Relaxed structures: In3Ga4AlN8

In In3Ga4AlN8, one In atom in 9 (site 2 of 3) was replaced by Ge, Hg or Pb. All runs used one cell of 48 atoms, in which the atoms and the lattice relaxed.

In3Ga4AlN8 (R3m), relaxed in r2SCAN:
{"group": "R3m", "cell": {"a": 3.294, "c": 65.277}, "sites": [["Al", "3a", 0, 0, 0.248], ["Ga", "3a", 0, 0, 0.1241], ["Ga", "3a", 0, 0, 0.379], ["Ga", "3a", 0, 0, 0.4967], ["Ga", "3a", 0, 0, 0.7515], ["In", "3a", 0, 0, 0.0029], ["In", "3a", 0, 0, 0.6233], ["In", "3a", 0, 0, 0.8727], ["N", "3a", 0, 0, 0.0944], ["N", "3a", 0, 0, 0.2195], ["N", "3a", 0, 0, 0.3496], ["N", "3a", 0, 0, 0.467], ["N", "3a", 0, 0, 0.5898], ["N", "3a", 0, 0, 0.7218], ["N", "3a", 0, 0, 0.8395], ["N", "3a", 0, 0, 0.9702]]}

In3Ga4AlN8 (R3m), relaxed in PBEsol:
{"group": "R3m", "cell": {"a": 3.292, "c": 65.193}, "sites": [["Al", "3a", 0, 0, 0.7519], ["Ga", "3a", 0, 0, 0.2485], ["Ga", "3a", 0, 0, 0.5032], ["Ga", "3a", 0, 0, 0.6211], ["Ga", "3a", 0, 0, 0.8758], ["In", "3a", 0, 0, 0.1273], ["In", "3a", 0, 0, 0.3767], ["In", "3a", 0, 0, 0.9972], ["N", "3a", 0, 0, 0.0298], ["N", "3a", 0, 0, 0.1604], ["N", "3a", 0, 0, 0.2783], ["N", "3a", 0, 0, 0.4101], ["N", "3a", 0, 0, 0.533], ["N", "3a", 0, 0, 0.6505], ["N", "3a", 0, 0, 0.7805], ["N", "3a", 0, 0, 0.9056]]}

In3Ga4AlN8 (R3m), relaxed in r2SCAN+rVV10:
{"group": "R3m", "cell": {"a": 3.286, "c": 65.153}, "sites": [["Al", "3a", 0, 0, 0.248], ["Ga", "3a", 0, 0, 0.1241], ["Ga", "3a", 0, 0, 0.379], ["Ga", "3a", 0, 0, 0.4967], ["Ga", "3a", 0, 0, 0.7515], ["In", "3a", 0, 0, 0.0029], ["In", "3a", 0, 0, 0.6233], ["In", "3a", 0, 0, 0.8727], ["N", "3a", 0, 0, 0.0944], ["N", "3a", 0, 0, 0.2195], ["N", "3a", 0, 0, 0.3496], ["N", "3a", 0, 0, 0.4669], ["N", "3a", 0, 0, 0.5898], ["N", "3a", 0, 0, 0.7218], ["N", "3a", 0, 0, 0.8395], ["N", "3a", 0, 0, 0.9702]]}

Ge substituting for In (site 2 of 3) in In3Ga4AlN8 (R3m), 1 in 9, relaxed in r2SCAN:
48
Lattice="-0.0001 5.6879 0.0001 4.9257 2.8438 0.0001 -1.6423 -0.9482 -21.6744" pbc="T T T"
N -0.164 1.801 -19.601
N 3.283 2.085 -19.602
N 1.805 4.645 -19.602
Ge 3.283 3.792 -18.866
In 1.641 0.947 -18.845
In -0.001 3.792 -18.845
N 3.284 3.792 -16.906
N 1.642 0.948 -16.69
N 0 3.792 -16.69
Al 1.629 2.836 -16.174
Al 0.014 5.68 -16.174
Al 3.284 5.704 -16.174
N -0.019 0.011 -14.329
N 1.661 2.855 -14.329
N 3.284 5.665 -14.329
In 0.012 1.903 -13.426
In 1.63 4.747 -13.426
In 3.284 7.57 -13.426
N 0.002 1.897 -11.263
N 1.64 4.741 -11.263
N 3.284 7.582 -11.263
Ga 1.642 0.948 -10.639
Ga 0 3.792 -10.639
Ga 3.284 3.792 -10.644
N 1.642 0.948 -8.696
N 0 3.792 -8.696
N 3.284 3.792 -8.7
Ga 0 0.001 -8.075
Ga 1.642 2.844 -8.075
Ga 3.284 5.687 -8.075
N 0 0.001 -6.132
N 1.641 2.844 -6.131
N 3.284 5.687 -6.131
Ga 0 1.896 -5.508
Ga 3.283 1.896 -5.512
Ga 1.641 4.74 -5.512
N -0.001 1.896 -3.559
N 3.283 1.896 -3.567
N 1.641 4.74 -3.567
Ga -0.001 3.796 -2.947
Ga 3.28 3.79 -2.947
Ga 1.645 6.634 -2.947
N -0.001 3.802 -1.019
N 3.274 3.786 -1.019
N 1.65 6.63 -1.019
In -0.001 0.013 -0.145
In 1.629 2.836 -0.145
In 3.295 5.68 -0.145

Ge substituting for In (site 2 of 3) in In3Ga4AlN8 (R3m), 1 in 9, relaxed in PBEsol:
48
Lattice="-0.0001 5.6848 0.0001 4.923 2.8423 0.0001 -1.6415 -0.9477 -21.6486" pbc="T T T"
N -0.159 1.803 -19.584
N 3.281 2.078 -19.584
N 1.799 4.645 -19.584
In 1.64 0.947 -18.821
In -0.001 3.79 -18.821
Ge 3.281 3.79 -18.845
N 3.283 3.79 -16.887
N 1.642 0.948 -16.671
N 0.001 3.79 -16.671
Al 1.63 2.836 -16.159
Al 0.012 5.678 -16.159
Al 3.283 5.699 -16.159
N -0.02 0.011 -14.308
N 1.661 2.854 -14.308
N 3.282 5.662 -14.308
In 0.012 1.902 -13.41
In 1.629 4.744 -13.41
In 3.282 7.566 -13.41
N 0.002 1.896 -11.252
N 1.639 4.739 -11.252
N 3.282 7.577 -11.252
Ga 1.641 0.948 -10.631
Ga 0 3.79 -10.631
Ga 3.282 3.79 -10.637
N 1.641 0.947 -8.687
N 0 3.79 -8.687
N 3.282 3.79 -8.691
Ga 0 0.001 -8.068
Ga 1.641 2.842 -8.068
Ga 3.282 5.684 -8.068
N -0.001 0.001 -6.123
N 1.64 2.842 -6.123
N 3.282 5.684 -6.123
Ga 0 1.895 -5.501
Ga 3.282 1.895 -5.505
Ga 1.641 4.737 -5.505
N -0.001 1.895 -3.55
N 3.282 1.894 -3.559
N 1.64 4.737 -3.559
Ga -0.001 3.794 -2.941
Ga 3.278 3.787 -2.941
Ga 1.644 6.63 -2.941
N -0.001 3.801 -1.012
N 3.27 3.783 -1.012
N 1.65 6.626 -1.012
In -0.001 0.014 -0.141
In 1.627 2.834 -0.14
In 3.294 5.677 -0.141

Ge substituting for In (site 2 of 3) in In3Ga4AlN8 (R3m), 1 in 9, relaxed in r2SCAN+rVV10:
48
Lattice="-0.0001 5.6739 0.0002 4.9136 2.8368 0.0004 -1.6391 -0.9463 -21.6304" pbc="T T T"
N -0.164 1.796 -19.564
N 3.274 2.079 -19.564
N 1.799 4.633 -19.564
In 1.636 0.944 -18.808
In -0.002 3.782 -18.808
Ge 3.274 3.782 -18.827
N 3.276 3.783 -16.872
N 1.638 0.946 -16.657
N 0 3.783 -16.657
Al 1.625 2.83 -16.142
Al 0.013 5.667 -16.142
Al 3.276 5.689 -16.142
N -0.02 0.011 -14.3
N 1.657 2.848 -14.3
N 3.275 5.651 -14.3
In 0.012 1.898 -13.396
In 1.626 4.735 -13.396
In 3.275 7.551 -13.396
N 0.002 1.892 -11.238
N 1.636 4.729 -11.238
N 3.276 7.563 -11.238
Ga 1.638 0.946 -10.616
Ga 0 3.783 -10.616
Ga 3.276 3.782 -10.622
N 1.638 0.945 -8.677
N 0 3.783 -8.677
N 3.275 3.782 -8.681
Ga -0.001 0 -8.059
Ga 1.638 2.837 -8.058
Ga 3.276 5.673 -8.058
N -0.001 0 -6.119
N 1.637 2.836 -6.118
N 3.276 5.673 -6.118
Ga -0.001 1.891 -5.497
Ga 3.275 1.891 -5.501
Ga 1.637 4.728 -5.501
N -0.001 1.891 -3.552
N 3.275 1.891 -3.56
N 1.637 4.728 -3.56
Ga -0.001 3.786 -2.942
Ga 3.271 3.78 -2.942
Ga 1.64 6.617 -2.942
N -0.001 3.792 -1.018
N 3.265 3.776 -1.018
N 1.646 6.614 -1.018
In -0.001 0.013 -0.143
In 1.625 2.829 -0.143
In 3.286 5.666 -0.143

Hg substituting for In (site 2 of 3) in In3Ga4AlN8 (R3m), 1 in 9, spin-polarized, relaxed in r2SCAN:
48
Lattice="0 5.689 0 4.9268 2.8445 0.0001 -1.6425 -0.9483 -21.8945" pbc="T T T"
N 0.042 1.921 -19.998
N 1.601 4.765 -19.998
N 3.285 7.538 -19.998
In 1.643 0.948 -19.027
In 0 3.793 -19.027
Hg 3.286 3.793 -18.88
N 1.642 0.948 -16.84
N 0 3.792 -16.84
N 3.284 3.792 -16.679
Al 1.641 2.844 -16.257
Al 0.001 5.688 -16.257
Al 3.284 5.69 -16.257
N 1.629 2.837 -14.393
N 0.013 5.681 -14.393
N 3.284 5.704 -14.393
In -0.009 1.891 -13.511
In 3.284 1.906 -13.511
In 1.65 4.736 -13.511
N -0.002 1.895 -11.339
N 3.284 1.898 -11.339
N 1.644 4.74 -11.339
Ga 1.642 0.948 -10.725
Ga 0 3.793 -10.725
Ga 3.284 3.793 -10.721
N 1.642 0.948 -8.779
N 0 3.793 -8.779
N 3.284 3.793 -8.776
Ga 0 0 -8.159
Ga 1.642 2.844 -8.159
Ga 3.284 5.689 -8.159
N 0 0 -6.215
N 1.642 2.844 -6.215
N 3.284 5.689 -6.215
Ga 0 1.896 -5.595
Ga 3.284 1.896 -5.594
Ga 1.642 4.741 -5.594
N 0 1.896 -3.652
N 3.284 1.896 -3.65
N 1.642 4.741 -3.65
Ga 1.642 0.948 -3.03
Ga 0 3.792 -3.03
Ga 3.285 3.793 -3.03
N 1.64 0.949 -1.111
N 0 3.79 -1.111
N 3.286 3.794 -1.111
In 0 0.001 -0.212
In 1.642 2.844 -0.212
In 3.285 5.689 -0.212

Hg substituting for In (site 2 of 3) in In3Ga4AlN8 (R3m), 1 in 9, spin-polarized, relaxed in PBEsol:
48
Lattice="0 5.6846 0 4.923 2.8423 0.0001 -1.6412 -0.9475 -21.8601" pbc="T T T"
N 0.032 1.913 -19.958
N 1.609 4.756 -19.958
N 3.282 7.542 -19.958
In 1.641 0.947 -18.997
In 0 3.79 -18.997
Hg 3.282 3.79 -18.849
N 1.641 0.947 -16.82
N 0 3.79 -16.82
N 3.282 3.79 -16.661
Al 1.639 2.841 -16.241
Al 0.001 5.684 -16.241
Al 3.282 5.686 -16.241
N 1.628 2.835 -14.372
N 0.013 5.677 -14.372
N 3.282 5.699 -14.372
In -0.009 1.89 -13.493
In 3.282 1.905 -13.493
In 1.649 4.732 -13.493
N -0.002 1.894 -11.327
N 3.282 1.897 -11.327
N 1.643 4.736 -11.327
Ga 1.641 0.947 -10.716
Ga 0 3.79 -10.716
Ga 3.282 3.79 -10.711
N 1.641 0.947 -8.767
N 0 3.79 -8.767
N 3.282 3.79 -8.764
Ga 0 0 -8.149
Ga 1.641 2.842 -8.149
Ga 3.282 5.685 -8.149
N 0 0 -6.203
N 1.641 2.842 -6.203
N 3.282 5.685 -6.203
Ga 0 1.895 -5.585
Ga 3.282 1.895 -5.584
Ga 1.641 4.737 -5.584
N 0 1.895 -3.64
N 3.282 1.895 -3.638
N 1.641 4.737 -3.638
Ga 1.64 0.948 -3.02
Ga 0 3.789 -3.02
Ga 3.282 3.79 -3.02
N 1.639 0.948 -1.1
N 0 3.788 -1.1
N 3.284 3.791 -1.1
In 0 0.001 -0.203
In 1.64 2.842 -0.203
In 3.283 5.684 -0.203

Hg substituting for In (site 2 of 3) in In3Ga4AlN8 (R3m), 1 in 9, spin-polarized, relaxed in r2SCAN+rVV10:
48
Lattice="0.0011 5.673 0.0004 4.9146 2.8375 0.0007 -1.6407 -0.9472 -21.8542" pbc="T T T"
N 0.038 1.913 -19.961
N 1.598 4.749 -19.961
N 3.276 7.519 -19.961
In 1.637 0.945 -18.99
In -0.001 3.782 -18.99
Hg 3.275 3.781 -18.841
N 1.636 0.945 -16.81
N -0.001 3.781 -16.81
N 3.275 3.781 -16.646
Al 1.635 2.835 -16.228
Al 0.001 5.671 -16.227
Al 3.275 5.675 -16.227
N 1.624 2.828 -14.367
N 0.013 5.664 -14.367
N 3.276 5.688 -14.366
In -0.01 1.885 -13.483
In 3.275 1.901 -13.483
In 1.646 4.722 -13.483
N -0.003 1.889 -11.316
N 3.275 1.893 -11.316
N 1.639 4.726 -11.316
Ga 1.637 0.945 -10.705
Ga 0 3.781 -10.705
Ga 3.276 3.782 -10.7
N 1.637 0.945 -8.762
N 0 3.781 -8.762
N 3.276 3.782 -8.758
Ga -0.001 -0.001 -8.144
Ga 1.637 2.836 -8.143
Ga 3.276 5.674 -8.143
N -0.001 -0.001 -6.203
N 1.638 2.836 -6.203
N 3.276 5.673 -6.203
Ga 0 1.891 -5.585
Ga 3.276 1.891 -5.584
Ga 1.638 4.727 -5.584
N 0 1.891 -3.645
N 3.276 1.891 -3.644
N 1.638 4.727 -3.644
Ga 1.637 0.946 -3.026
Ga 0 3.781 -3.026
Ga 3.277 3.783 -3.025
N 1.636 0.947 -1.111
N 0 3.78 -1.111
N 3.278 3.783 -1.11
In 0 0.001 -0.211
In 1.637 2.836 -0.21
In 3.278 5.673 -0.21

Pb substituting for In (site 2 of 3) in In3Ga4AlN8 (R3m), 1 in 9, spin-polarized, relaxed in PBEsol:
48
Lattice="0 5.7114 0 4.9462 2.8557 0 -1.6487 -0.9519 -21.8612" pbc="T T T"
N 0.044 1.929 -19.95
N 1.604 4.785 -19.95
N 3.297 7.563 -19.95
In 1.648 0.952 -18.987
In 0 3.807 -18.987
Pb 3.297 3.807 -19.022
N 1.649 0.952 -16.802
N 0 3.808 -16.802
N 3.298 3.808 -16.714
Al 1.637 2.849 -16.217
Al 0.013 5.704 -16.217
Al 3.298 5.726 -16.217
N 1.643 2.852 -14.36
N 0.006 5.708 -14.36
N 3.298 5.718 -14.36
In -0.004 1.902 -13.478
In 3.298 1.908 -13.477
In 1.653 4.757 -13.477
N -0.001 1.903 -11.317
N 3.298 1.905 -11.317
N 1.65 4.759 -11.317
Ga 1.649 0.952 -10.705
Ga 0 3.808 -10.705
Ga 3.298 3.808 -10.703
N 1.649 0.952 -8.759
N 0 3.808 -8.759
N 3.298 3.808 -8.757
Ga 0 0 -8.144
Ga 1.649 2.856 -8.144
Ga 3.297 5.712 -8.144
N 0 0 -6.198
N 1.649 2.856 -6.198
N 3.297 5.712 -6.198
Ga 0 1.904 -5.587
Ga 3.297 1.904 -5.585
Ga 1.649 4.759 -5.585
N 0 1.904 -3.64
N 3.297 1.904 -3.636
N 1.649 4.759 -3.636
Ga 1.647 0.953 -3.028
Ga 0 3.806 -3.028
Ga 3.299 3.808 -3.028
N 1.644 0.955 -1.102
N 0 3.802 -1.102
N 3.302 3.81 -1.102
In 1.654 2.859 -0.243
In 0 5.705 -0.243
In 3.291 5.715 -0.243

Pb substituting for In (site 2 of 3) in In3Ga4AlN8 (R3m), 1 in 9, spin-polarized, relaxed in r2SCAN+rVV10:
48
Lattice="-0.0001 5.6974 -0.0001 4.934 2.8487 -0.0001 -1.6443 -0.9493 -21.8653" pbc="T T T"
N 0.048 1.927 -19.968
N 1.597 4.776 -19.968
N 3.29 7.541 -19.968
In 1.645 0.95 -18.994
In 0 3.798 -18.994
Pb 3.29 3.798 -19.023
N 1.645 0.95 -16.801
N 0 3.798 -16.801
N 3.29 3.798 -16.676
Al 1.635 2.843 -16.211
Al 0.01 5.692 -16.211
Al 3.29 5.709 -16.211
N 1.635 2.843 -14.357
N 0.01 5.692 -14.357
N 3.29 5.709 -14.357
In -0.006 1.896 -13.475
In 3.29 1.906 -13.475
In 1.651 4.744 -13.475
N -0.001 1.898 -11.311
N 3.29 1.901 -11.311
N 1.646 4.747 -11.311
Ga 1.645 0.95 -10.7
Ga 0 3.798 -10.7
Ga 3.29 3.798 -10.696
N 1.645 0.95 -8.759
N 0 3.798 -8.759
N 3.29 3.798 -8.756
Ga 1.645 2.849 -8.143
Ga 0 5.697 -8.143
Ga 3.289 5.698 -8.143
N 0 0 -6.203
N 1.645 2.849 -6.204
N 3.289 5.698 -6.204
Ga 0 1.899 -5.589
Ga 3.289 1.899 -5.587
Ga 1.645 4.748 -5.587
N 0 1.899 -3.65
N 3.289 1.899 -3.646
N 1.645 4.748 -3.646
Ga 1.643 0.95 -3.034
Ga 0 3.797 -3.034
Ga 3.291 3.799 -3.034
N 1.639 0.953 -1.117
N 0 3.792 -1.117
N 3.295 3.801 -1.117
In 1.651 2.852 -0.25
In 0 5.69 -0.25
In 3.283 5.701 -0.25
